Relaxed structures: In6As3SbP2

A uniaxial stress strained In6As3SbP2 along [0001]. Positive strain is tensile. The atoms and the rest of the lattice relaxed, so that the only stress is the imposed one.

In6As3SbP2 (P31m), -1% uniaxial strain along [0001], relaxed in PBEsol:
{"group": "P31m", "cell": {"a": 7.453, "c": 6.983}, "sites": [["As", "3c", 0, 0.3407, 0.8758], ["In", "1a", 0, 0, 0.9758], ["In", "2b", "1/3", "2/3", 0.011], ["In", "3c", 0, 0.3577, 0.4995], ["P", "2b", "1/3", "2/3", 0.3767], ["Sb", "1a", 0, 0, 0.3758]]}

In6As3SbP2 (P31m), -2% uniaxial strain along [0001], relaxed in PBEsol:
{"group": "P31m", "cell": {"a": 7.471, "c": 6.913}, "sites": [["As", "3c", 0, 0.3404, 0.8769], ["In", "1a", 0, 0, 0.9746], ["In", "2b", "1/3", "2/3", 0.0098], ["In", "3c", 0, 0.3577, 0.4983], ["P", "2b", "1/3", "2/3", 0.3779], ["Sb", "1a", 0, 0, 0.3773]]}

In6As3SbP2 (P31m), -3% uniaxial strain along [0001], relaxed in PBEsol:
{"group": "P31m", "cell": {"a": 7.492, "c": 6.842}, "sites": [["As", "3c", 0, 0.3402, 0.8783], ["In", "1a", 0, 0, 0.9733], ["In", "2b", "1/3", "2/3", 0.0084], ["In", "3c", 0, 0.3578, 0.4971], ["P", "2b", "1/3", "2/3", 0.3789], ["Sb", "1a", 0, 0, 0.3789]]}

In6As3SbP2 (P31m), -3% uniaxial strain along [0001], other dimensions held, relaxed in PBEsol:
{"group": "P31m", "cell": {"a": 7.436, "c": 6.842}, "sites": [["As", "3c", 0, 0.3404, 0.8775], ["In", "1a", 0, 0, 0.9739], ["In", "2b", "1/3", "2/3", 0.0094], ["In", "3c", 0, 0.3578, 0.4977], ["P", "2b", "1/3", "2/3", 0.3784], ["Sb", "1a", 0, 0, 0.378]]}
